Relaxed structures: VWN2

Films of VWN2 with (100) faces were cut to different thicknesses. Each has the bulk's composition, and bare surfaces. Indices refer to the conventional cell of the ordered crystal (Imm2). On the hexagonal axes of the simpler crystal in which V and W aren't told apart, (100) is of the type {11-20}. The in-plane lattice was held at the bulk's, and all atoms relaxed.

The (100) surface of VWN2 (Imm2), 5.6 Å film, relaxed in r2SCAN:
16
Lattice="5.4873 0 0 0 4.8524 0 0 0 17.1997" pbc="T T F"
N 1.379 0.895 6.586
N 4.108 0.895 6.586
W 0 2.291 6.62
V 2.744 2.332 6.649
W 2.744 0.016 7.84
N 1.365 3.261 7.864
N 4.122 3.261 7.864
V 0 4.841 7.885
N 1.378 0.835 9.335
N 4.109 0.835 9.335
V 2.744 2.415 9.315
W 0 2.442 9.36
N 1.365 3.321 10.614
N 4.123 3.321 10.614
W 2.744 4.717 10.58
V 0 4.758 10.551

The (100) surface of VWN2 (Imm2), 7.0 Å film, relaxed in r2SCAN:
20
Lattice="5.4873 0 0 0 4.8524 0 0 0 18.5996" pbc="T T F"
N 1.376 0.896 6.584
N 4.112 0.896 6.584
W 0 2.297 6.591
V 2.744 2.335 6.64
W 2.744 0.014 7.845
N 1.368 3.254 7.887
N 4.119 3.254 7.887
V 0 4.832 7.873
N 1.379 0.807 9.3
N 4.109 0.807 9.3
W 0 2.444 9.3
V 2.744 2.437 9.3
N 1.368 3.254 10.712
N 4.119 3.254 10.712
V 0 4.832 10.727
W 2.744 0.014 10.755
N 1.376 0.896 12.015
N 4.112 0.896 12.015
W 0 2.297 12.008
V 2.744 2.335 11.959

The (100) surface of VWN2 (Imm2), 8.4 Å film, relaxed in r2SCAN:
24
Lattice="5.4873 0 0 0 4.8524 0 0 0 19.9995" pbc="T T F"
N 1.374 0.899 6.575
N 4.113 0.899 6.575
W 0 2.302 6.599
V 2.744 2.337 6.636
W 2.744 0.009 7.821
N 1.369 3.252 7.892
N 4.118 3.252 7.892
V 0 4.832 7.863
N 1.376 0.808 9.3
N 4.111 0.808 9.3
W 0 2.435 9.315
V 2.744 2.43 9.309
V 0 0.004 10.69
W 2.744 0.009 10.684
N 1.368 3.234 10.7
N 4.12 3.234 10.7
N 1.375 0.826 12.108
N 4.113 0.826 12.108
V 2.744 2.406 12.137
W 0 2.435 12.179
N 1.369 3.325 13.424
N 4.118 3.325 13.424
W 2.744 4.728 13.4
V 0 4.764 13.363

The (100) surface of VWN2 (Imm2), 9.8 Å film, relaxed in r2SCAN:
28
Lattice="5.4873 0 0 0 4.8524 0 0 0 21.3994" pbc="T T F"
N 1.375 0.891 6.582
N 4.112 0.891 6.582
W 0 2.295 6.597
V 2.744 2.332 6.64
W 2.744 0.012 7.831
N 1.368 3.256 7.882
N 4.119 3.256 7.882
V 0 4.834 7.864
N 1.375 0.811 9.31
N 4.112 0.811 9.31
W 0 2.439 9.295
V 2.744 2.433 9.291
W 2.744 0.005 10.7
N 1.369 3.239 10.7
N 4.118 3.239 10.7
V 0 4.841 10.7
N 1.375 0.811 12.089
N 4.112 0.811 12.089
W 0 2.439 12.104
V 2.744 2.433 12.108
N 1.368 3.256 13.517
N 4.119 3.256 13.517
V 0 4.834 13.535
W 2.744 0.012 13.568
N 1.375 0.891 14.818
N 4.112 0.891 14.818
W 0 2.295 14.802
V 2.744 2.332 14.759

The (100) surface of VWN2 (Imm2), 9.8 Å film, relaxed in PBEsol:
28
Lattice="5.4652 0 0 0 4.8277 0 0 0 21.3994" pbc="T T F"
N 1.368 0.887 6.602
N 4.097 0.887 6.602
W 0 2.293 6.616
V 2.733 2.32 6.669
W 2.733 0.014 7.847
N 1.367 3.24 7.898
N 4.098 3.24 7.898
V 0 4.817 7.881
N 1.366 0.804 9.315
N 4.099 0.804 9.315
W 0 2.422 9.301
V 2.733 2.417 9.301
W 2.733 0.001 10.7
N 1.366 3.219 10.7
N 4.099 3.219 10.7
V 0 4.817 10.7
N 1.366 0.804 12.085
N 4.099 0.804 12.085
W 0 2.422 12.099
V 2.733 2.417 12.098
N 1.367 3.24 13.501
N 4.098 3.24 13.501
V 0 4.817 13.519
W 2.733 0.014 13.553
V 2.733 2.32 14.73
N 1.368 0.887 14.797
N 4.097 0.887 14.797
W 0 2.293 14.783
